Relaxed structures: AlBO3

In AlBO3, one B atom in 8 was replaced by Si, Zn or Ge. All runs used one cell of 40 atoms, in which the atoms and the lattice relaxed.

Si substituting for B in AlBO3 (R-3c), 1 in 8, spin-polarized, relaxed in PBEsol (VASP):
{"group": "R3", "cell": {"a": 9.04, "c": 13.792}, "sites": [["Al", "3a", 0, 0, 0.0004], ["Al", "3a", 0, 0, 0.5006], ["Al", "9b", 0.0105, 0.5022, 0.5012], ["Al", "9b", 0.1651, 0.3343, 0.3348], ["B", "3a", 0, 0, 0.7492], ["B", "9b", 0.0015, 0.5037, 0.2509], ["B", "9b", 0.1682, 0.3369, 0.0831], ["O", "9b", 0.001, 0.6568, 0.25], ["O", "9b", 0.0123, 0.3333, 0.085], ["O", "9b", 0.013, 0.8287, 0.0817], ["O", "9b", 0.0158, 0.1788, 0.585], ["O", "9b", 0.1535, 0.1526, 0.7504], ["O", "9b", 0.1632, 0.4912, 0.9208], ["O", "9b", 0.1674, 0.6781, 0.0843], ["O", "9b", 0.1728, 0.4877, 0.5839], ["Si", "3a", 0, 0, 0.2156]]}

Zn substituting for B in AlBO3 (R-3c), 1 in 8, spin-polarized, relaxed in PBEsol (VASP):
{"group": "R32", "cell": {"a": 9.082, "c": 13.728}, "sites": [["Al", "6c", 0, 0, 0.2481], ["Al", "18f", 0.0074, 0.5003, 0.25], ["B", "3b", 0, 0, 0.5], ["B", "9d", 0, 0.5054, 0], ["B", "9e", 0, 0.4978, 0.5], ["O", "9d", 0, 0.1961, 0], ["O", "9d", 0, 0.6581, 0], ["O", "9e", 0, 0.3441, 0.5], ["O", "9e", 0, 0.8474, 0.5], ["O", "18f", 0.0149, 0.835, 0.836], ["O", "18f", 0.0217, 0.1781, 0.3333], ["Zn", "3a", 0, 0, 0]]}

Ge substituting for B in AlBO3 (R-3c), 1 in 8, spin-polarized, relaxed in PBEsol (VASP):
{"group": "R3", "cell": {"a": 9.076, "c": 13.823}, "sites": [["Al", "3a", 0, 0, 0.5019], ["Al", "3a", 0, 0, 0.9996], ["Al", "9b", 0.0019, 0.4981, 0.4984], ["Al", "9b", 0.1691, 0.3475, 0.3308], ["B", "3a", 0, 0, 0.7512], ["B", "9b", 0.0036, 0.5005, 0.7502], ["B", "9b", 0.1631, 0.8272, 0.5822], ["Ge", "3a", 0, 0, 0.2894], ["O", "9b", 0.0006, 0.8477, 0.7495], ["O", "9b", 0.0083, 0.1882, 0.244], ["O", "9b", 0.0098, 0.6751, 0.5832], ["O", "9b", 0.0117, 0.3333, 0.0809], ["O", "9b", 0.0123, 0.834, 0.0824], ["O", "9b", 0.0223, 0.1792, 0.583], ["O", "9b", 0.1638, 0.6809, 0.0849], ["O", "9b", 0.1731, 0.4883, 0.5813]]}
